Zr3Pt4Ge4 (Immm)

Zr3Pt4Ge4 was derived from Zr3Ni4Ge4 (Immm) by replacing Ni by Pt.

Method
Structure relaxed by r2SCAN in the program VASP. Relaxed separately: the machine-learned potential PET-OMat-S.

Computing times, on virtual CPUs of a shared Intel Xeon server
Method | k-points | One run
r2SCAN (VASP) | 8×8×8 | not given
r2SCAN (GPAW) | 8×8×8 | 23 min on 8 CPUs
HSE06 (VASP) | 5×5×5 | not given
PET-OMat-S | n/a | under 1 s on 1 CPU
One run is the wall time to compute the 11-atom cell from scratch, at fixed geometry with those k-points, plus any analysis of its bands, orbitals and charges, which differs between methods.

Structure
The crystal is orthorhombic (Immm). Its primitive cell in POSCAR format:
Zr3Pt4Ge4
1.0
-4.0908 0 0
0 6.9194 0
2.0454 -3.4597 -6.6889
Pt Ge Zr
4 4 3
Direct
0.6744 0.967 0.3489
0.3256 0.033 0.6511
0.6744 0.3819 0.3489
0.3256 0.6181 0.6511
0.5 0.6907 0
0.5 0.3093 0
0.789 0.789 0.5781
0.211 0.211 0.4219
0 0 0
0.1226 0.6226 0.2453
0.8774 0.3774 0.7547

Properties
Method | Formation energy (eV/atom) | Volume per atom (Å³) | Bulk modulus (GPa)
r2SCAN | −0.885 | 17.21 | n/a
PET-OMat-S | −0.814 | 17.53 | 162

It has no band gap in r2SCAN.

Stability
At 0 K, PET-OMat-S finds it unstable, with imaginary vibration in a supercell of 44 atoms (down to 55i cm⁻¹).